Relaxed structures from a DFT study of Mo on Hf's site in HfO2 (Pca21)

They can include metastable forms and reference structures, such as a clean host or a free molecule. Learned potentials proposed many of the starting structures, and made any amorphous part.

A periodic cell (Hf31MoO64, charge -4), relaxed in r2SCAN:
96
Lattice="10.4923 0 0 5.2462 -10.0601 0 5.2462 0 -10.1175" pbc="T T T"
Hf 15.889 -3.897 -10.11
Hf 10.636 -3.823 -10.112
Hf 18.922 -6.461 -9.963
Hf 13.124 -6.342 -9.978
Mo 10.881 -8.382 -9.699
O 14.484 -9.857 -8.902
O 17.165 -5.239 -8.909
O 11.845 -0.206 -8.881
O 19.676 -9.788 -8.849
O 11.928 -5.093 -8.826
O 9.297 -4.816 -8.832
O 14.534 -4.823 -8.83
O 6.592 -0.201 -8.836
O 16.393 -7.929 -8.268
O 5.946 -2.853 -8.278
O 11.207 -2.818 -8.302
O 8.56 -2.169 -8.318
O 13.838 -2.135 -8.306
O 13.784 -7.117 -8.133
O 8.431 -7.08 -7.939
Hf 12.902 -8.869 -7.582
Hf 18.171 -8.928 -7.578
O 10.992 -8.149 -7.623
Hf 10.349 -6.236 -7.552
Hf 15.609 -6.174 -7.613
Hf 7.693 -3.884 -7.637
Hf 12.981 -3.823 -7.583
Hf 10.282 -1.162 -7.625
Hf 5.074 -1.09 -7.638
O 14.35 -9.882 -6.363
O 11.722 -0.214 -6.375
O 9.095 -9.869 -6.316
O 6.483 -5.219 -6.342
O 11.762 -5.227 -6.327
O 9.113 -4.813 -6.322
O 14.376 -4.797 -6.325
O 6.501 -0.266 -6.289
O 15.088 -7.157 -5.771
O 7.192 -2.883 -5.774
O 12.422 -2.861 -5.773
O 4.55 -2.163 -5.782
O 9.809 -2.167 -5.79
O 7.197 -7.943 -5.734
O 12.51 -7.945 -5.604
O 9.853 -7.107 -5.574
Hf 10.71 -8.866 -5.081
Hf 15.905 -8.894 -5.115
Hf 8.063 -6.222 -5.075
Hf 13.321 -6.181 -5.067
Hf 5.441 -3.83 -5.071
Hf 8.057 -1.183 -5.059
Hf 10.675 -3.865 -5.042
Hf 13.305 -1.186 -5.05
O 11.882 -0.194 -3.872
O 9.305 -9.884 -3.829
O 14.541 -9.865 -3.837
O 6.688 -5.199 -3.809
O 11.925 -5.211 -3.822
O 9.286 -4.833 -3.78
O 14.542 -4.814 -3.8
O 6.682 -0.175 -3.782
O 5.937 -7.88 -3.387
O 8.54 -7.205 -3.258
O 13.804 -7.17 -3.28
O 5.935 -2.833 -3.265
O 11.194 -2.842 -3.262
O 8.572 -2.211 -3.287
O 11.163 -7.907 -3.154
O 3.306 -2.172 -3.238
Hf 7.632 -8.903 -2.581
Hf 5.102 -6.215 -2.593
Hf 12.962 -8.856 -2.524
Hf 10.242 -6.213 -2.491
Hf 7.697 -3.864 -2.497
Hf 12.911 -3.89 -2.469
Hf 5.063 -1.152 -2.532
Hf 10.312 -1.146 -2.49
O 14.167 -10.051 -1.402
O 11.535 -5.097 -1.377
O 1.296 -0.285 -1.361
O 9.065 -9.831 -1.298
O 6.351 -5.153 -1.272
O 6.387 -0.153 -1.269
O 3.791 -4.912 -1.232
O 8.953 -4.89 -1.242
O 7.111 -7.78 -0.999
O 4.571 -7.364 -1.018
O 1.922 -2.872 -0.679
O 7.126 -2.805 -0.735
O 4.501 -2.157 -0.739
O 9.775 -2.211 -0.716
O 12.454 -7.9 -0.631
O 9.749 -7.195 -0.636
Hf 10.642 -8.877 -0.008
Hf 2.715 -1.103 -0.044
Hf 8.035 -1.132 -0.009

A periodic cell (Hf31MoO64, charge -4), relaxed in r2SCAN:
96
Lattice="10.4923 0 0 5.2462 -10.0601 0 5.2462 0 -10.1175" pbc="T T T"
Hf 15.887 -3.887 -10.116
Hf 10.652 -3.815 -10.115
Hf 13.078 -6.41 -9.906
Mo 10.974 -8.352 -9.651
O 14.5 -9.862 -8.905
O 19.68 -9.793 -8.876
O 17.142 -5.21 -8.861
O 9.268 -4.81 -8.887
O 11.852 -0.186 -8.902
O 11.906 -5.09 -8.806
O 14.528 -4.818 -8.821
O 6.621 -0.215 -8.842
O 16.391 -7.9 -8.292
O 5.944 -2.847 -8.285
O 11.213 -2.816 -8.303
O 8.568 -2.16 -8.307
O 13.834 -2.13 -8.299
O 8.476 -7.115 -8.2
O 13.79 -7.1 -8.058
Hf 5.086 -1.079 -7.658
Hf 12.936 -8.886 -7.568
Hf 18.189 -8.898 -7.64
O 11.021 -8.203 -7.566
Hf 10.356 -6.28 -7.627
Hf 15.593 -6.164 -7.578
Hf 7.705 -3.849 -7.608
Hf 12.986 -3.826 -7.579
Hf 10.305 -1.157 -7.632
O 9.105 -9.861 -6.35
O 14.387 -9.886 -6.363
O 11.747 -0.21 -6.4
O 11.758 -5.256 -6.315
O 6.48 -5.213 -6.318
O 9.106 -4.822 -6.346
O 14.371 -4.795 -6.303
O 6.529 -0.29 -6.296
O 7.203 -7.907 -5.795
O 7.204 -2.89 -5.756
O 12.425 -2.87 -5.763
O 4.564 -2.163 -5.784
O 9.819 -2.18 -5.795
O 15.093 -7.155 -5.743
O 12.54 -7.966 -5.561
O 9.816 -7.126 -5.642
Hf 10.714 -8.859 -5.127
Hf 15.928 -8.897 -5.131
Hf 8.065 -6.204 -5.066
Hf 10.675 -3.886 -5.062
Hf 8.072 -1.182 -5.061
Hf 13.321 -1.172 -5.093
Hf 13.33 -6.188 -5.04
Hf 5.443 -3.833 -5.046
O 9.309 -9.882 -3.856
O 14.545 -9.863 -3.853
O 11.89 -0.195 -3.905
O 6.701 -5.198 -3.778
O 11.926 -5.208 -3.791
O 9.302 -4.856 -3.804
O 14.562 -4.842 -3.788
O 6.675 -0.191 -3.795
O 5.933 -7.888 -3.383
O 8.563 -7.201 -3.259
O 3.321 -2.169 -3.265
O 8.581 -2.211 -3.282
O 11.155 -7.902 -3.19
O 13.814 -7.165 -3.213
O 11.185 -2.864 -3.238
O 5.944 -2.837 -3.247
Hf 7.647 -8.913 -2.598
Hf 12.943 -8.872 -2.549
Hf 5.115 -6.246 -2.514
Hf 10.257 -6.216 -2.479
Hf 7.719 -3.864 -2.482
Hf 12.931 -3.849 -2.511
Hf 5.076 -1.145 -2.547
Hf 10.318 -1.139 -2.497
O 14.19 -10.015 -1.414
O 1.351 -0.341 -1.412
O 9.086 -9.818 -1.309
O 11.705 -5.249 -1.266
O 3.827 -4.811 -1.275
O 9.106 -4.794 -1.28
O 6.403 -0.157 -1.286
O 6.411 -5.16 -1.24
O 7.08 -7.796 -1.039
O 4.509 -7.194 -0.813
O 12.404 -7.892 -0.685
O 1.925 -2.898 -0.685
O 7.153 -2.803 -0.729
O 9.805 -2.168 -0.689
O 4.515 -2.138 -0.736
O 9.712 -7.191 -0.641
Hf 2.73 -1.103 -0.053
Hf 10.635 -8.876 -0.03
Hf 13.354 -6.214 -0.004
Hf 8.058 -1.112 -0.017

A periodic cell (Hf63MoO128, charge +2), relaxed in r2SCAN:
192
Lattice="0 10.0601 10.1175 0 10.0601 -10.1175 -10.4923 10.0601 0" pbc="T T T"
O -1.055 10.287 -8.932
O -9.05 19.95 -8.872
O -3.835 14.905 -8.836
O -6.453 15.271 -8.839
O -1.921 12.92 -8.294
O -7.148 17.937 -8.295
Hf -0.139 8.867 -7.57
Hf -5.432 13.915 -7.558
Hf -8.037 16.245 -7.575
Hf -2.819 11.275 -7.533
O -1.416 10.237 -6.367
O -4.04 14.904 -6.311
O -6.664 15.273 -6.309
O -9.273 19.935 -6.333
O -0.699 7.889 -5.786
O -3.348 12.238 -5.764
O -5.963 12.911 -5.761
O -0.72 12.892 -5.801
O -8.576 17.267 -5.781
O -3.326 17.263 -5.767
O -5.944 17.943 -5.765
O -8.603 22.315 -5.841
Hf -2.453 8.889 -5.056
Hf -10.315 16.276 -5.061
Hf -10.315 21.288 -5.053
Hf -5.089 11.225 -5.032
Hf -7.697 13.909 -5.049
Hf -2.449 13.918 -5.042
Hf -5.074 16.26 -5.036
Hf -7.686 18.938 -5.042
O -1.198 5.228 -3.795
O -3.835 9.863 -3.786
O -1.208 10.237 -3.81
O -6.464 10.252 -3.772
O -9.087 14.894 -3.788
O -3.832 14.893 -3.782
O -6.457 15.264 -3.783
O -1.209 15.27 -3.792
O -9.073 19.928 -3.796
O -3.827 19.931 -3.785
O -6.446 20.297 -3.786
O -9.073 24.957 -3.793
O -1.915 7.871 -3.257
O -1.913 12.904 -3.251
O -9.775 22.292 -3.265
O -7.155 22.959 -3.254
O -4.547 12.226 -3.234
O -7.176 12.912 -3.227
O -9.778 17.251 -3.241
O -4.535 17.256 -3.236
O -7.156 17.934 -3.241
O -1.919 17.948 -3.232
Hf -0.14 3.892 -2.594
Hf -2.787 6.195 -2.503
Hf -5.42 8.873 -2.517
Hf -0.175 8.875 -2.526
Hf -8.025 11.24 -2.519
Hf -2.799 11.228 -2.516
Hf -5.417 13.911 -2.512
Hf -0.17 13.903 -2.518
Hf -2.797 16.25 -2.516
Hf -8.031 16.265 -2.514
Hf -5.41 18.942 -2.514
Hf -8.036 21.282 -2.515
O -1.407 5.074 -1.255
O -4.053 9.866 -1.252
O -6.713 10.206 -1.251
O -1.418 10.223 -1.265
O -4.043 14.898 -1.253
O -6.661 15.267 -1.252
O -1.416 15.268 -1.258
O -9.285 19.913 -1.254
O -4.02 19.932 -1.255
O -6.653 20.299 -1.253
O -9.285 24.968 -1.261
O -9.288 14.834 -1.245
O -3.312 7.176 -0.7
O -0.716 7.835 -0.738
O -5.938 7.874 -0.705
O -3.336 12.233 -0.713
O -5.993 12.88 -0.725
O -0.706 12.903 -0.715
O -8.567 17.231 -0.703
O -3.326 17.263 -0.713
O -5.948 17.938 -0.715
O -0.714 17.942 -0.726
O -8.574 22.288 -0.719
O -3.291 22.304 -0.715
O -5.941 22.966 -0.709
O -8.595 27.367 -0.749
O -0.617 2.638 -0.63
O -8.603 12.153 -0.614
Hf -5.078 6.197 0.016
Hf -7.657 8.843 0.05
Hf -2.444 8.874 0.016
Mo -10.306 11.22 0.001
Hf -5.065 11.228 0.021
Hf -7.681 13.922 0.032
Hf -2.447 13.91 0.018
Hf -10.309 16.248 0.02
Hf -5.072 16.261 0.016
Hf -7.686 18.933 0.018
Hf -2.451 18.927 0.002
Hf -10.312 21.286 0.016
Hf -5.06 21.287 0.018
Hf -7.695 23.962 0.014
Hf -10.321 26.314 0.001
Hf -2.522 3.873 0.061
O -1.206 5.201 1.268
O -3.812 9.869 1.277
O -6.425 10.233 1.285
O -1.192 10.233 1.27
O -9.081 14.877 1.284
O -3.823 14.909 1.278
O -6.454 15.257 1.267
O -1.201 15.287 1.273
O -9.058 19.926 1.286
O -3.76 19.97 1.278
O -6.422 20.292 1.275
O -9.075 24.962 1.265
O -9.829 12.183 1.681
O -4.533 7.199 1.821
O -1.905 7.881 1.822
O -4.535 12.234 1.815
O -7.173 12.906 1.821
O -1.91 12.916 1.822
O -9.784 17.253 1.811
O -4.523 17.277 1.806
O -7.152 17.933 1.821
O -1.9 17.988 1.811
O -9.782 22.288 1.823
O -4.539 22.314 1.812
O -7.164 22.97 1.825
O -9.765 27.33 1.799
Hf -0.181 3.862 2.547
Hf -8.004 11.213 2.538
Hf -2.784 11.233 2.543
Hf -0.169 13.911 2.542
Hf -8.042 16.261 2.549
Hf -2.787 16.276 2.538
Hf -2.794 6.219 2.558
Hf -5.391 8.879 2.556
Hf -0.161 8.882 2.552
Hf -5.408 13.912 2.553
Hf -5.412 18.938 2.557
Hf -8.038 21.289 2.555
O -1.407 5.202 3.79
O -4.03 9.876 3.807
O -6.657 10.244 3.802
O -1.409 10.249 3.806
O -9.293 14.902 3.8
O -4.033 14.908 3.804
O -6.661 15.27 3.801
O -1.415 15.276 3.799
O -9.287 19.928 3.833
O -4.049 19.943 3.808
O -6.667 20.297 3.811
O -9.28 24.963 3.798
O -5.954 12.906 4.343
O -8.576 17.261 4.343
O -3.329 17.27 4.337
O -0.71 7.881 4.352
O -3.324 12.236 4.351
O -0.697 12.919 4.366
O -5.952 17.942 4.355
O -8.577 22.285 4.362
Hf -2.449 8.892 5.068
Hf -5.068 11.233 5.078
Hf -7.696 13.909 5.064
Hf -2.45 13.917 5.069
Hf -10.318 16.259 5.069
Hf -5.068 16.262 5.08
Hf -7.7 18.936 5.082
Hf -10.32 21.296 5.087
O -1.208 10.24 6.342
O -3.816 14.898 6.34
O -6.448 15.266 6.33
O -9.07 19.914 6.394
O -4.522 12.234 6.879
O -1.881 12.915 6.9
O -9.786 17.257 6.866
O -4.527 17.25 6.891
O -7.15 17.93 6.87
O -9.77 22.295 6.896
Hf -0.2 8.851 7.589
Hf -2.796 11.241 7.592
Hf -5.421 13.91 7.601
Hf -8.039 16.252 7.59
O -1.393 10.278 8.888
O -4.051 14.896 8.875
O -6.67 15.271 8.863
O -9.411 20.033 8.931

A periodic cell (Hf63MoO128, atomic moments summing to 1.9 μB), relaxed in r2SCAN:
192
Lattice="0 10.0601 10.1175 0 10.0601 -10.1175 -10.4923 10.0601 0" pbc="T T T"
O -1.211 10.269 -8.859
O -9.096 19.923 -8.85
O -3.829 14.903 -8.85
O -6.453 15.278 -8.849
O -1.922 12.929 -8.28
O -7.169 17.952 -8.299
Hf -0.177 8.89 -7.586
Hf -2.797 11.236 -7.58
Hf -5.419 13.916 -7.579
Hf -8.045 16.264 -7.577
O -1.418 10.243 -6.324
O -4.04 14.904 -6.319
O -6.664 15.277 -6.32
O -9.287 19.935 -6.326
O -0.706 7.886 -5.773
O -3.329 12.234 -5.769
O -5.952 12.916 -5.773
O -0.703 12.912 -5.782
O -8.575 17.263 -5.771
O -3.328 17.264 -5.773
O -5.951 17.946 -5.773
O -8.586 22.302 -5.801
Hf -2.449 13.915 -5.051
Hf -7.696 18.944 -5.05
Hf -10.321 21.292 -5.052
Hf -2.45 8.884 -5.049
Hf -5.074 11.234 -5.048
Hf -7.697 13.916 -5.049
Hf -10.321 16.263 -5.044
Hf -5.072 16.263 -5.049
O -1.199 5.208 -3.782
O -3.829 9.872 -3.79
O -6.451 10.246 -3.791
O -1.206 10.244 -3.793
O -9.071 14.905 -3.788
O -3.827 14.904 -3.79
O -6.449 15.277 -3.79
O -1.205 15.276 -3.791
O -9.075 19.935 -3.795
O -3.826 19.937 -3.79
O -6.45 20.306 -3.792
O -9.074 24.965 -3.792
O -9.784 22.295 -3.25
O -1.916 7.881 -3.244
O -4.54 12.234 -3.242
O -7.16 12.916 -3.246
O -1.915 12.914 -3.247
O -9.784 17.266 -3.242
O -4.538 17.265 -3.244
O -7.162 17.947 -3.244
O -1.915 17.95 -3.24
O -7.164 22.973 -3.25
Hf -0.164 3.835 -2.503
Hf -2.791 6.196 -2.515
Hf -5.419 8.885 -2.52
Hf -0.173 8.885 -2.521
Hf -8.051 11.244 -2.516
Hf -2.797 11.234 -2.522
Hf -5.419 13.917 -2.52
Hf -0.172 13.915 -2.522
Hf -8.04 16.265 -2.519
Hf -2.795 16.267 -2.517
Hf -5.416 18.946 -2.521
Hf -8.042 21.294 -2.522
O -1.415 5.193 -1.252
O -4.042 9.874 -1.26
O -6.667 10.243 -1.262
O -1.418 10.245 -1.262
O -9.287 14.91 -1.258
O -4.042 14.904 -1.26
O -6.665 15.274 -1.261
O -1.417 15.275 -1.261
O -9.287 19.934 -1.263
O -4.033 19.931 -1.262
O -6.661 20.306 -1.263
O -9.287 24.965 -1.261
O -0.706 2.82 -0.696
O -3.326 7.2 -0.712
O -5.952 7.884 -0.711
O -0.709 7.882 -0.717
O -8.594 12.248 -0.739
O -3.333 12.235 -0.715
O -5.963 12.91 -0.717
O -0.708 12.915 -0.716
O -8.575 17.267 -0.713
O -3.328 17.267 -0.712
O -5.952 17.947 -0.715
O -0.707 17.944 -0.714
O -8.577 22.294 -0.717
O -3.335 22.29 -0.713
O -5.955 22.974 -0.716
O -8.577 27.331 -0.719
Hf -2.442 3.836 0.018
Hf -5.071 6.2 0.008
Hf -7.691 8.883 0.01
Hf -2.452 8.885 0.009
Mo -10.284 11.216 0.038
Hf -5.076 11.235 0.008
Hf -7.704 13.915 0.01
Hf -2.451 13.916 0.009
Hf -10.32 16.266 0.01
Hf -5.073 16.266 0.01
Hf -7.696 18.947 0.009
Hf -2.441 18.957 0.007
Hf -10.321 21.294 0.008
Hf -5.074 21.292 0.009
Hf -7.697 23.976 0.009
Hf -10.32 26.325 0.009
O -1.2 5.217 1.274
O -3.834 9.873 1.268
O -6.459 10.248 1.268
O -1.208 10.245 1.267
O -9.076 14.906 1.27
O -3.829 14.904 1.269
O -6.453 15.275 1.269
O -1.208 15.279 1.269
O -9.077 19.934 1.268
O -3.831 19.932 1.268
O -6.452 20.306 1.268
O -9.076 24.964 1.268
O -4.542 7.203 1.817
O -1.918 7.885 1.814
O -9.777 12.235 1.75
O -4.543 12.234 1.814
O -7.167 12.912 1.814
O -1.919 12.916 1.813
O -9.786 17.266 1.816
O -4.541 17.262 1.819
O -7.163 17.946 1.815
O -1.919 17.956 1.815
O -9.787 22.294 1.814
O -4.54 22.295 1.814
O -7.163 22.976 1.814
O -9.789 27.323 1.816
Hf -0.173 3.858 2.533
Hf -2.796 6.203 2.538
Hf -5.418 8.885 2.54
Hf -0.173 8.886 2.539
Hf -8.038 11.227 2.533
Hf -2.797 11.234 2.538
Hf -5.419 13.917 2.538
Hf -0.173 13.915 2.538
Hf -8.042 16.266 2.541
Hf -2.796 16.266 2.539
Hf -5.418 18.946 2.54
Hf -8.041 21.294 2.537
O -1.413 5.215 3.795
O -4.042 9.875 3.798
O -6.665 10.247 3.794
O -1.419 10.246 3.795
O -9.29 14.905 3.797
O -4.042 14.905 3.797
O -6.664 15.276 3.798
O -1.417 15.277 3.8
O -9.285 19.932 3.801
O -4.04 19.934 3.798
O -6.663 20.306 3.798
O -9.289 24.964 3.799
O -0.707 7.886 4.345
O -3.329 12.236 4.344
O -5.955 12.915 4.343
O -0.708 12.913 4.339
O -8.574 17.265 4.348
O -3.33 17.264 4.344
O -5.953 17.946 4.347
O -8.574 22.294 4.338
Hf -2.449 8.887 5.069
Hf -5.072 11.237 5.07
Hf -7.698 13.916 5.064
Hf -2.447 13.916 5.07
Hf -10.32 16.267 5.07
Hf -5.072 16.265 5.071
Hf -7.696 18.947 5.072
Hf -10.319 21.294 5.064
O -1.203 10.246 6.326
O -3.826 14.903 6.327
O -6.452 15.275 6.325
O -9.077 19.929 6.343
O -9.78 22.302 6.847
O -4.538 12.236 6.874
O -1.913 12.912 6.874
O -9.788 17.267 6.878
O -4.538 17.261 6.878
O -7.162 17.945 6.876
Hf -0.176 8.894 7.608
Hf -2.788 11.236 7.603
Hf -5.418 13.915 7.597
Hf -8.043 16.264 7.596
O -1.4 10.254 8.856
O -4.041 14.9 8.856
O -6.664 15.276 8.855
O -9.291 19.954 8.884

A periodic cell (Hf63MoO128, charge -2, atomic moments summing to 1.9 μB), relaxed in r2SCAN:
192
Lattice="0 10.0601 10.1175 0 10.0601 -10.1175 -10.4923 10.0601 0" pbc="T T T"
O -1.205 10.25 -8.871
O -3.835 14.906 -8.859
O -6.45 15.273 -8.858
O -9.104 19.754 -8.768
O -1.945 12.961 -8.256
O -7.153 17.927 -8.308
Hf -0.19 8.892 -7.593
Hf -2.761 11.225 -7.612
Hf -5.408 13.919 -7.594
Hf -8.05 16.273 -7.576
O -1.41 10.256 -6.32
O -4.046 14.909 -6.323
O -6.664 15.275 -6.325
O -9.286 19.924 -6.293
O -3.315 12.231 -5.77
O -5.94 12.916 -5.793
O -8.571 17.26 -5.764
O -3.337 17.273 -5.785
O -5.959 17.949 -5.778
O -0.711 7.881 -5.748
O -0.711 12.971 -5.681
O -8.546 22.286 -5.684
Hf -2.44 8.889 -5.053
Hf -5.061 11.241 -5.066
Hf -7.692 13.917 -5.054
Hf -5.077 16.275 -5.055
Hf -7.709 18.969 -5.072
Hf -10.304 21.317 -5.066
Hf -2.462 13.917 -5.035
Hf -10.319 16.256 -5.033
O -1.187 5.196 -3.77
O -3.825 9.877 -3.798
O -6.441 10.238 -3.816
O -1.206 10.259 -3.797
O -9.044 14.915 -3.787
O -3.832 14.918 -3.787
O -6.443 15.287 -3.793
O -1.205 15.281 -3.779
O -9.084 19.937 -3.783
O -3.839 19.926 -3.802
O -6.464 20.323 -3.803
O -9.073 24.976 -3.774
O -4.534 12.239 -3.252
O -7.129 12.908 -3.288
O -1.903 17.922 -3.295
O -1.92 7.891 -3.239
O -1.936 12.935 -3.21
O -9.79 17.273 -3.241
O -4.545 17.274 -3.247
O -7.175 17.961 -3.25
O -9.804 22.292 -3.215
O -7.174 22.997 -3.22
Hf -8.055 11.236 -2.556
Hf -2.783 6.194 -2.518
Hf -5.416 8.89 -2.53
Hf -0.174 8.897 -2.531
Hf -2.795 11.236 -2.527
Hf -5.419 13.921 -2.526
Hf -0.176 13.924 -2.517
Hf -8.044 16.276 -2.523
Hf -2.791 16.281 -2.522
Hf -5.435 18.955 -2.531
Hf -8.053 21.304 -2.527
Hf -0.146 3.788 -2.447
O -1.574 20.143 -1.391
O -4.036 9.875 -1.27
O -6.64 10.282 -1.287
O -1.419 10.253 -1.269
O -4.04 14.907 -1.261
O -9.288 14.968 -1.263
O -6.662 15.284 -1.267
O -1.422 15.278 -1.257
O -9.3 19.942 -1.264
O -4.119 19.955 -1.262
O -6.696 20.31 -1.268
O -9.288 24.965 -1.253
O -1.421 5.227 -1.248
O -8.547 12.384 -0.922
O -0.656 2.885 -0.663
O -3.332 7.211 -0.72
O -5.957 7.895 -0.731
O -0.709 7.896 -0.716
O -3.324 12.231 -0.714
O -5.928 12.941 -0.702
O -0.706 12.924 -0.706
O -8.582 17.285 -0.711
O -3.335 17.276 -0.729
O -5.963 17.946 -0.718
O -0.697 17.925 -0.706
O -8.575 22.298 -0.707
O -3.325 22.285 -0.714
O -5.95 22.985 -0.721
O -8.567 27.319 -0.693
Hf -2.402 3.818 0.015
Hf -5.074 6.206 0.001
Hf -7.704 8.928 -0.01
Hf -2.454 8.892 -0.001
Hf -5.079 11.239 -0.003
Hf -7.692 13.927 0.012
Hf -2.455 13.92 0.004
Hf -10.332 16.27 0.007
Hf -5.069 16.274 0.002
Hf -7.702 18.951 0.005
Hf -2.442 18.967 0.008
Hf -10.323 21.301 0.002
Hf -5.084 21.305 0.007
Hf -7.695 23.985 0.003
Hf -10.316 26.329 0.025
Mo -9.957 11.322 0.27
O -6.449 10.232 1.237
O -1.223 5.252 1.279
O -3.831 9.881 1.257
O -1.209 10.252 1.253
O -9.096 14.885 1.28
O -3.833 14.907 1.265
O -6.453 15.308 1.271
O -1.214 15.266 1.27
O -9.08 19.938 1.256
O -3.836 19.933 1.261
O -6.453 20.306 1.26
O -9.069 24.943 1.276
O -4.538 7.21 1.803
O -1.923 7.895 1.806
O -4.552 12.236 1.819
O -1.923 12.915 1.809
O -7.168 12.952 1.823
O -9.784 17.266 1.815
O -4.539 17.267 1.812
O -1.917 17.932 1.824
O -7.169 17.954 1.823
O -9.791 22.291 1.814
O -4.534 22.291 1.814
O -7.154 22.971 1.798
O -9.815 27.268 1.855
O -9.888 12.21 2.161
Hf -2.808 6.206 2.524
Hf -5.434 8.891 2.53
Hf -0.177 8.889 2.521
Hf -8.095 11.244 2.488
Hf -2.804 11.237 2.532
Hf -5.43 13.923 2.538
Hf -0.173 13.917 2.537
Hf -8.047 16.264 2.541
Hf -2.796 16.26 2.543
Hf -5.413 18.951 2.53
Hf -8.038 21.297 2.523
Hf -0.208 3.907 2.593
O -1.435 5.241 3.818
O -4.039 9.877 3.785
O -6.653 10.245 3.772
O -1.417 10.243 3.769
O -9.29 14.927 3.823
O -4.043 14.907 3.799
O -6.665 15.287 3.798
O -1.419 15.273 3.807
O -9.278 19.929 3.772
O -4.029 19.934 3.786
O -6.655 20.311 3.782
O -9.294 24.954 3.807
O -0.7 7.891 4.322
O -3.325 12.233 4.345
O -0.714 12.906 4.322
O -8.571 17.272 4.35
O -3.329 17.268 4.344
O -5.944 17.95 4.34
O -8.562 22.297 4.312
O -5.944 12.933 4.351
Hf -5.084 11.235 5.048
Hf -10.317 21.286 5.034
Hf -2.444 8.887 5.059
Hf -7.696 13.921 5.082
Hf -2.435 13.908 5.085
Hf -10.322 16.292 5.1
Hf -5.069 16.267 5.067
Hf -7.691 18.953 5.057
O -1.201 10.255 6.282
O -3.82 14.909 6.322
O -6.443 15.286 6.329
O -9.082 19.931 6.296
O -9.779 22.304 6.786
O -4.56 12.241 6.857
O -1.916 12.91 6.889
O -9.789 17.278 6.892
O -4.536 17.267 6.87
O -7.163 17.952 6.867
Hf -0.182 8.936 7.637
Hf -2.807 11.218 7.593
Hf -5.413 13.921 7.594
Hf -8.05 16.283 7.612
O -4.041 14.911 8.846
O -9.236 19.935 8.838
O -6.662 15.284 8.855
